Relaxed structures: Se

Hydrostatic pressure was applied to Se. The atoms and the lattice relaxed at each pressure.

Se (Cmme), relaxed in r2SCAN+D3(BJ) (our DFT code):
{"group": "Cmme", "cell": {"a": 4.188, "b": 10.296, "c": 5.505}, "sites": [["Se", "8m", 0, 0.1452, 0.8071]]}

Se (Cmme), relaxed in rVV10 (our DFT code):
{"group": "Cmme", "cell": {"a": 4.315, "b": 10.264, "c": 5.418}, "sites": [["Se", "8m", 0, 0.1425, 0.7993]]}

Se (Cmme), relaxed in LDA (GPAW):
{"group": "Cmme", "cell": {"a": 4.133, "b": 9.743, "c": 5.27}, "sites": [["Se", "8m", 0, 0.1388, 0.1975]]}

Se (Cmme), relaxed in r2SCAN+rVV10 (our DFT code):
{"group": "Cmme", "cell": {"a": 4.178, "b": 10.268, "c": 5.497}, "sites": [["Se", "8m", 0, 0.1448, 0.8063]]}

Se (Cmme), relaxed in HSE06+D3(BJ) (our DFT code):
{"group": "Cmme", "cell": {"a": 4.111, "b": 10.056, "c": 5.323}, "sites": [["Se", "8m", 0, 0.1434, 0.8041]]}

Se (Cmme), at 1.5 GPa, relaxed in r2SCAN+D3(BJ) (our DFT code):
{"group": "Cmme", "cell": {"a": 4.131, "b": 9.996, "c": 5.272}, "sites": [["Se", "8m", 0, 0.1423, 0.7985]]}

Se (Cmme), at 1.5 GPa, relaxed in rVV10 (our DFT code):
{"group": "Cmme", "cell": {"a": 4.255, "b": 10.001, "c": 5.231}, "sites": [["Se", "8m", 0, 0.1399, 0.7916]]}

Se (Cmme), at 1.5 GPa, relaxed in r2SCAN+rVV10 (our DFT code):
{"group": "Cmme", "cell": {"a": 4.124, "b": 9.988, "c": 5.275}, "sites": [["Se", "8m", 0, 0.1421, 0.7981]]}

Se (Cmme), at 1.5 GPa, relaxed in HSE06+D3(BJ) (our DFT code):
{"group": "Cmme", "cell": {"a": 4.061, "b": 9.792, "c": 5.141}, "sites": [["Se", "8m", 0, 0.1407, 0.7972]]}

Se (Cmme), at 1.5 GPa, relaxed in optB88-vdW (CP2K):
{"group": "Cmme", "cell": {"a": 4.231, "b": 10.112, "c": 5.283}, "sites": [["Se", "8m", 0, 0.1408, 0.2065]]}

Se (Cmme), at 3 GPa, relaxed in r2SCAN+D3(BJ) (our DFT code):
{"group": "Cmme", "cell": {"a": 4.083, "b": 9.809, "c": 5.144}, "sites": [["Se", "8m", 0, 0.1404, 0.2064]]}

Se (Cmme), at 3 GPa, relaxed in rVV10 (our DFT code):
{"group": "Cmme", "cell": {"a": 4.198, "b": 9.826, "c": 5.122}, "sites": [["Se", "8m", 0, 0.1381, 0.2136]]}

Se (Cmme), at 3 GPa, relaxed in HSE06+D3(BJ) (our DFT code):
{"group": "Cmme", "cell": {"a": 4.018, "b": 9.62, "c": 5.029}, "sites": [["Se", "8m", 0, 0.1389, 0.7929]]}

Se (Cmme), at 3 GPa, relaxed in optB88-vdW (CP2K):
{"group": "Cmme", "cell": {"a": 4.177, "b": 9.911, "c": 5.158}, "sites": [["Se", "8m", 0, 0.1387, 0.2117]]}

Se (started in Cmme), at 4.5 GPa, relaxed in r2SCAN+D3(BJ) (our DFT code) (doubtful: the cell's symmetry or starting geometry may have kept it from a lower structure):
{"group": "Fmmm", "cell": {"a": 4.261, "b": 4.302, "c": 9.702}, "sites": [["Se", "8i", 0, 0, 0.3855]]}

Se (started in Cmme), at 4.5 GPa, relaxed in rVV10 (our DFT code):
{"group": "Fmmm", "cell": {"a": 4.313, "b": 4.356, "c": 9.87}, "sites": [["Se", "8i", 0, 0, 0.3836]]}

Se (started in Cmme), at 4.5 GPa, relaxed in r2SCAN+rVV10 (our DFT code) (doubtful: the cell's symmetry or starting geometry may have kept it from a lower structure):
{"group": "Fmmm", "cell": {"a": 4.264, "b": 4.311, "c": 9.704}, "sites": [["Se", "8i", 0, 0, 0.3854]]}

Se (started in Cmme), at 4.5 GPa, relaxed in HSE06+D3(BJ) (our DFT code) (doubtful: the cell's symmetry or starting geometry may have kept it from a lower structure):
{"group": "Fmmm", "cell": {"a": 4.132, "b": 4.215, "c": 9.446}, "sites": [["Se", "8i", 0, 0, 0.3819]]}

Se (started in Cmme), at 4.5 GPa, relaxed in optB88-vdW (CP2K):
{"group": "Fmmm", "cell": {"a": 4.236, "b": 4.304, "c": 9.998}, "sites": [["Se", "8i", 0, 0, 0.3828]]}

Se (started in Cmme), at 6 GPa, relaxed in r2SCAN+D3(BJ) (our DFT code):
{"group": "Fmmm", "cell": {"a": 4.221, "b": 4.264, "c": 9.6}, "sites": [["Se", "8i", 0, 0, 0.3841]]}

Se (started in Cmme), at 6 GPa, relaxed in rVV10 (our DFT code):
{"group": "Fmmm", "cell": {"a": 4.258, "b": 4.29, "c": 9.821}, "sites": [["Se", "8i", 0, 0, 0.382]]}

Se (started in Cmme), at 6 GPa, relaxed in LDA (GPAW):
{"group": "Fmmm", "cell": {"a": 4.044, "b": 4.089, "c": 9.505}, "sites": [["Se", "8i", 0, 0, 0.3771]]}

Se (started in Cmme), at 6 GPa, relaxed in r2SCAN+rVV10 (our DFT code):
{"group": "Fmmm", "cell": {"a": 4.224, "b": 4.274, "c": 9.608}, "sites": [["Se", "8i", 0, 0, 0.3841]]}

Se (started in Cmme), at 6 GPa, relaxed in HSE06+D3(BJ) (our DFT code):
{"group": "Fmmm", "cell": {"a": 3.973, "b": 4.17, "c": 9.475}, "sites": [["Se", "8i", 0, 0, 0.379]]}

Se (started in Cmme), at 6 GPa, relaxed in optB88-vdW (CP2K):
{"group": "Fmmm", "cell": {"a": 4.17, "b": 4.271, "c": 9.934}, "sites": [["Se", "8i", 0, 0, 0.3813]]}
